Crystal record: Be2SiGeAs2P2 (P1)

This crystal was built from BeGeAs2 (R3m; itself made from AlAs by substitution) by replacing 50% of the As by P in an ordered pattern, then replacing 50% of the Ge by Si in an ordered pattern.

PBE: plane-wave DFT (GPAW), gave the structure
SevenNet-0: machine-learned potential, relaxed for itself

Computing times, on virtual CPUs of a shared server
Method | k-points | One run
PBE (GPAW) | 5×5×5 | 5.2 min on 2 CPUs
MS2 (GPAW) | 5×5×5 | 8.6 min on 4 CPUs
SevenNet-0 | n/a | under 1 s on 1 CPU
One run is the wall time to compute the 16-atom cell from scratch, at fixed geometry with those k-points, plus any analysis of its bands, orbitals and charges, which differs between methods.

Triclinic, P1 (No. 1), with a = 7.485 Å, b = 7.489 Å, c = 7.489 Å, α = 60.1°, β = 60.1°, γ = 60.1°
Be (0.504, 0.516, 0.015), (0.502, 0.015, 0.516), (0.014, 0.001, 0.999), (0.013, 0.499, 0.500)
Si (0.498, 0.990, 0.991), (0.988, 0.496, 0.997)
Ge (0.495, 0.490, 0.489), (0.987, 0.994, 0.492)
P (0.371, 0.871, 0.872), (0.366, 0.366, 0.365), (0.878, 0.878, 0.887), (0.885, 0.384, 0.376)
As (0.867, 0.367, 0.867), (0.861, 0.861, 0.361), (0.388, 0.889, 0.380), (0.382, 0.382, 0.891)

Be has 2 As at 2.24 to 2.32 and 2 P at 2.17 to 2.27 Å; Si has 2 As at 2.32 to 2.43 and 2 P at 2.23 to 2.35 Å; Ge has 2 As at 2.38 to 2.48 and 2 P at 2.30 to 2.43 Å.

At 0 K, SevenNet-0 finds no imaginary vibration at the zone centre.

Property | PBE | SevenNet-0
Volume per atom (Å³) | 18.60 | 18.41
Bulk modulus (GPa) | n/a | 69

It has no band gap in PBE.